Computed properties of MoCu4Zn (P4/mmm)

MoCu4Zn was modelled from MoPd4Zn (P4/mmm) by replacing Pd by Cu.

Method
Structure relaxed by PBEsol in our DFT code. Relaxed separately: the machine-learned potential MACE-MPA-0.

Computing times, on virtual CPUs of a shared AMD EPYC server
Method | k-points | One run
PBEsol (our DFT code) | 14×14×4 | 35 s on 1 CPU
r2SCAN (our DFT code) | 14×14×4 | 52 s on 1 CPU
TM (VASP) | 14×14×4 | not given
HSE06 (our DFT code) | 11×11×3 | 40 s on 4 CPUs
MACE-MPA-0 | n/a | under 1 s on 1 CPU
One run is the wall time to compute the 6-atom cell from scratch, at fixed geometry with those k-points, plus any analysis of its bands, orbitals and charges, which differs between methods.

The plasma energy is the unscreened one, from the bands' slopes on the Fermi surface, which was sampled on a fine grid of its own, and not on the k-mesh. It is not the plasmon's energy, which is shifted by transitions between bands. Among metals that have been measured, Drude fits to optical data mostly come within 10% of such values for simple and noble metals. They are up to about 40% lower for transition metals and their compounds, and lower still for strongly correlated ones. The mean over directions is a root mean square, and can be far from the value in any one direction: here the values in the basal plane and along c differ by a factor of up to 1.6. The resistivity is only the part that phonons cause in a perfect, ordered crystal, by the Boltzmann equation with harmonic phonons and no thermal expansion. In tests, half of 74 compounds measured 1.1 to 2 times r2SCAN's value, or 1.2 to 2.1 times PBEsol's, in part from their defects. A quarter measured more, carbides often several times as much, and a few about a third less than was computed. The mean over directions is the inverse of the mean conductivity, and is near a polycrystal's value.

Properties
Formation energy (eV/atom): PBEsol gives 0.046, MACE-MPA-0 gives 0.042
Volume per atom (Å³): PBEsol gives 12.32, MACE-MPA-0 gives 12.95
Resistivity from phonons at 300 K (mean over directions), in μΩ cm: PBEsol gives 6.52
Drude plasma energy (mean over directions), in eV: PBEsol gives 6.93

It has no band gap in PBEsol. It has none in HSE06 either. With a finer grid through the Fermi surface, PBEsol gives a Drude plasma energy (mean over directions) of 6.78 eV.

Stability
At 0 K, PBEsol finds no imaginary vibration in a supercell of 300 atoms. In PBEsol it is unstable against its elements.

Structure
{"space_group": "P4/mmm (No. 123)", "abc_angstrom": [2.59, 2.59, 11.016], "angles": [90, 90, 90], "sites": [["Zn", "1d", 0.5, 0.5, 0.5], ["Mo", "1a", 0, 0, 0], ["Cu", "2g", 0, 0, 0.3373], ["Cu", "2h", 0.5, 0.5, 0.1798]]}